Ag2TiN2 (P-3m1)

Ag2TiN2 was derived from Li2TiN2 (P-3m1) by replacing Li by Ag.

Structure relaxed by r2SCAN in our DFT code. Also run on that structure: the hybrid HSE06 (VASP). Relaxed separately: PBEsol (our DFT code).

Computing times, on virtual CPUs of a shared AMD EPYC server
Method | k-points | One run
r2SCAN (our DFT code) | 12×12×6 | 30 s on 1 CPU
r2SCAN (VASP) | 12×12×6 | not given
PBEsol (our DFT code) | 12×12×6 | 18 s on 1 CPU
mTASK (VASP) | 12×12×6 | not given
r2SCAN+SOC (our DFT code) | 12×12×6 | 57 s on 2 CPUs
HSE06 (VASP) | 12×12×6 | not given
HISS (our DFT code) | 11×11×6 | 36 s on 4 CPUs
RPA@r2SCAN (VASP) | n/a | not given
One run is the wall time to compute the 5-atom cell from scratch, at fixed geometry with those k-points, plus any analysis of its bands, orbitals and charges, which differs between methods. HSE06 (VASP) takes its exact exchange from every second k-point along each axis. The RPA's time for a cell covers about twenty starts of its program, on the primitive cell and several k-meshes, which count as one run.

The cell's proportions changed by 40% as it relaxed. A machine-learned potential finds that this structure, once disturbed, distorts and gains at least 19 meV per atom. HSE06 tends to make a metal's bands too wide and its moments too large, so a GGA is often nearer to measurement. The density of states is a broadened average over interpolated bands, and can be 20% or more from the value at the Fermi level itself.

Property | Method and value
Formation energy (eV/atom) | r2SCAN gives −0.339, PBEsol gives −0.288
Volume per atom (Å³) | r2SCAN gives 12.46, PBEsol gives 12.13
Bulk modulus (GPa) | PBEsol gives 168
Density of states at E_F (states/eV per atom) | r2SCAN gives 0.23, HSE06 gives 0.15, PBEsol gives 0.24
Shear modulus (GPa) | PBEsol gives 47
Debye temperature from elasticity (K) | PBEsol gives 354

It has no band gap in r2SCAN, and the states at the Fermi level are mainly N p. It has none in HSE06 or HISS either. Local-orbital LDA in the program SIESTA disagrees on the formation energy, giving −0.632 eV/atom.

At 0 K, PBEsol finds it unstable, with imaginary vibration at the zone centre (down to 33i cm⁻¹). The RPA's numerical error is about 5 meV per atom in a crystal with a clear gap and 15 in one without, or at times three times that, so it doesn't resolve smaller differences. In RPA@r2SCAN (VASP), at the r2SCAN geometry, this crystal's formation energy from the elements is −0.200 eV/atom.

The crystal is trigonal (P-3m1). Its primitive cell in POSCAR format:
Ag2TiN2
1.0
3.0666 0 0
-1.5333 2.6558 0
0 0 7.6508
Ag N Ti
2 2 1
Direct
0.3333 0.6667 0.3546
0.6667 0.3333 0.6454
0.3333 0.6667 0.8632
0.6667 0.3333 0.1368
0 0 0